Relaxed structures: MoPt

In MoPt, every Pt atom was replaced by Cu or Ag. Each began in the structure of MoPt, and the atoms and the lattice relaxed within its symmetry.

MoPt (Pmma), relaxed in TM (VASP):
{"group": "Pmma", "cell": {"a": 4.47, "b": 2.725, "c": 4.927}, "sites": [["Mo", "2e", 0.25, 0, 0.836], ["Pt", "2f", 0.25, 0.5, 0.3369]]}

MoCu (Pmma), unstable to distortion according to a learned potential, relaxed in r2SCAN (VASP):
{"group": "Pmma", "cell": {"a": 4.363, "b": 2.638, "c": 4.749}, "sites": [["Cu", "2f", 0.25, 0.5, 0.3556], ["Mo", "2e", 0.25, 0, 0.8442]]}

MoCu (Pmma), unstable to distortion according to a learned potential, relaxed in PBEsol (VASP):
{"group": "Pmma", "cell": {"a": 4.358, "b": 2.597, "c": 4.738}, "sites": [["Cu", "2f", 0.25, 0.5, 0.3545], ["Mo", "2e", 0.25, 0, 0.8438]]}

MoCu (Pmma), unstable to distortion according to a learned potential, relaxed in TM (VASP):
{"group": "Pmma", "cell": {"a": 4.35, "b": 2.636, "c": 4.712}, "sites": [["Cu", "2f", 0.25, 0.5, 0.3524], ["Mo", "2e", 0.25, 0, 0.841]]}

MoAg (Pmma), unstable to distortion according to a learned potential, relaxed in r2SCAN (VASP):
{"group": "Pmma", "cell": {"a": 4.605, "b": 2.688, "c": 5.253}, "sites": [["Ag", "2f", 0.25, 0.5, 0.3633], ["Mo", "2e", 0.25, 0, 0.8719]]}

MoAg (Pmma), unstable to distortion according to a learned potential, relaxed in TM (VASP):
{"group": "Pmma", "cell": {"a": 4.598, "b": 2.686, "c": 5.187}, "sites": [["Ag", "2f", 0.25, 0.5, 0.361], ["Mo", "2e", 0.25, 0, 0.8677]]}

MoAg (Pmma), held on the lattice of MoPt, relaxed in r2SCAN (VASP):
{"group": "Pmma", "cell": {"a": 4.481, "b": 2.732, "c": 4.956}, "sites": [["Ag", "2f", 0.25, 0.5, 0.3576], ["Mo", "2e", 0.25, 0, 0.8625]]}

MoAg (Pmma), held on the lattice of MoPt, relaxed in PBEsol (VASP):
{"group": "Pmma", "cell": {"a": 4.455, "b": 2.719, "c": 4.913}, "sites": [["Ag", "2f", 0.25, 0.5, 0.3555], ["Mo", "2e", 0.25, 0, 0.86]]}

MoAg (Pmma), held on the lattice of MoPt, relaxed in TM (VASP):
{"group": "Pmma", "cell": {"a": 4.47, "b": 2.725, "c": 4.927}, "sites": [["Ag", "2f", 0.25, 0.5, 0.3556], ["Mo", "2e", 0.25, 0, 0.8597]]}
